NbMo2O8 (C2/m)

This crystal was built from TaMo2O8 (Cm) by replacing Ta by Nb.

VASP relaxed the cell in PBEsol, with PBE PAW potentials (O, Nb_sv, Mo_sv), a 520 eV cutoff, Gaussian smearing of 0.1 eV. That geometry also served for the hybrid HSE06 (VASP). A copy was also relaxed with the machine-learned potential MACE-MPA-0.

Computing times, on virtual CPUs of a shared AMD EPYC server
Method | k-points | One run
PBEsol (VASP) | 6×6×5 | 2.7 min on 2 CPUs
r2SCAN (VASP) | 6×6×5 | 5.6 min on 2 CPUs
v2-sregTM (VASP) | 6×6×5 | 3.5 min on 2 CPUs
HSE06 (VASP) | 6×6×6 | 33 min on 16 CPUs
MACE-MPA-0 | n/a | under 1 s on 1 CPU
One run is the wall time to compute the 11-atom cell from scratch, at fixed geometry with those k-points, plus any analysis of its bands, orbitals and charges, which differs between methods. HSE06 (VASP) takes its exact exchange from every second k-point along each axis.

A machine-learned potential finds that this structure, once disturbed, distorts and gains at least 45 meV per atom. HSE06 tends to make a metal's bands too wide and its moments too large, so a GGA is often nearer to measurement. The density of states is a broadened average over interpolated bands, and can be 20% or more from the value at the Fermi level itself.

data_NbMo2O8
_symmetry_space_group_name_H-M 'C2/m'
_symmetry_Int_Tables_number 12
_cell_length_a 9.37
_cell_length_b 5.887
_cell_length_c 6.562
_cell_angle_alpha 90
_cell_angle_beta 100.56
_cell_angle_gamma 90
loop_
_atom_site_label
_atom_site_fract_x
_atom_site_fract_y
_atom_site_fract_z
O1 0.1984 0 0.1698
O2 0.378 0 0.5557
O3 0.4398 0.2629 0.179
Mo1 0.3873 0 0.2901
Nb1 0 0 0

At 0 K, MACE-MPA-0 finds it unstable, with imaginary vibration at the zone centre (down to 102i cm⁻¹).

Property | Method and value
Formation energy (eV/atom) | PBEsol gives −2.237
Volume per atom (Å³) | PBEsol gives 16.18, MACE-MPA-0 gives 16.61
Bulk modulus (GPa) | MACE-MPA-0 gives 33
Density of states within 0.4 eV of E_F (states/eV per atom) | PBEsol gives 0.23, HSE06 gives 0.17

It has no band gap in PBEsol, and the states at the Fermi level are mainly Mo d and Nb d. It has none in HSE06 either.